Relaxed structures: CdHgS2

In CdHgS2, every Cd atom was replaced by Mn or Zn. Each began in the structure of CdHgS2, and the atoms and the lattice relaxed within its symmetry.

MnHgS2 (P3m1), spin-polarized, not the ground state, relaxed in PBEsol (VASP):
{"group": "P3m1", "cell": {"a": 4.041, "c": 6.554}, "sites": [["Hg", "1b", "1/3", "2/3", 0.509], ["Mn", "1a", 0, 0, 0.9954], ["S", "1a", 0, 0, 0.3552], ["S", "1b", "1/3", "2/3", 0.8944]]}

MnHgS2 (P3m1), held on the lattice of CdHgS2, spin-polarized, relaxed in PBEsol (VASP):
{"group": "P3m1", "cell": {"a": 4.151, "c": 6.752}, "sites": [["Hg", "1b", "1/3", "2/3", 0.5066], ["Mn", "1a", 0, 0, 0.9983], ["S", "1a", 0, 0, 0.3572], ["S", "1b", "1/3", "2/3", 0.892]]}
